Relaxed structures: In6Al

Films of In6Al with (100) faces were cut to different thicknesses. Each has the bulk's composition, and bare surfaces. The in-plane lattice was held at the bulk's, and all atoms relaxed.

The (100) surface of In6Al (C2/m), 5.8 Å film, relaxed in PBE:
7
Lattice="3.3312 0 0 0 9.4048 0 0 0 17.4628" pbc="T T F"
In 1.666 1.284 6.46
In 0 3.993 7.253
In 1.666 6.893 7.719
Al 0 9.287 8.731
In 1.666 2.276 9.744
In 0 5.176 10.21
In 1.666 7.885 11.003

The (100) surface of In6Al (C2/m), 11.7 Å film, relaxed in PBE:
14
Lattice="3.3312 0 0 0 9.4048 0 0 0 23.2907" pbc="T T F"
In 1.666 0.932 6.767
In 0 4.185 7.081
In 1.666 7.098 7.795
Al 0 9.353 9.204
In 1.666 2.526 9.568
In 0 5.207 10.278
In 1.666 7.853 11.215
In 0 1.198 12.076
In 1.666 3.844 13.013
In 0 6.525 13.723
Al 1.666 9.103 14.087
In 0 1.953 15.496
In 1.666 4.866 16.21
In 0 8.119 16.524

The (100) surface of In6Al (C2/m), 17.5 Å film, relaxed in PBE:
21
Lattice="3.3312 0 0 0 9.4048 0 0 0 29.1187" pbc="T T F"
In 1.666 0.885 6.713
In 0 4.015 7.042
In 1.666 6.961 7.737
Al 0 9.236 9.12
In 1.666 2.378 9.621
In 0 5.149 10.146
In 1.666 7.762 11.175
In 0 1.048 12.179
In 1.666 3.949 12.858
In 0 6.689 13.794
Al 1.666 9.169 14.559
In 0 2.244 15.325
In 1.666 4.984 16.261
In 0 7.886 16.94
In 1.666 1.171 17.943
In 0 3.784 18.973
In 1.666 6.556 19.498
Al 0 9.102 19.998
In 1.666 1.972 21.382
In 0 4.918 22.076
In 1.666 8.048 22.406
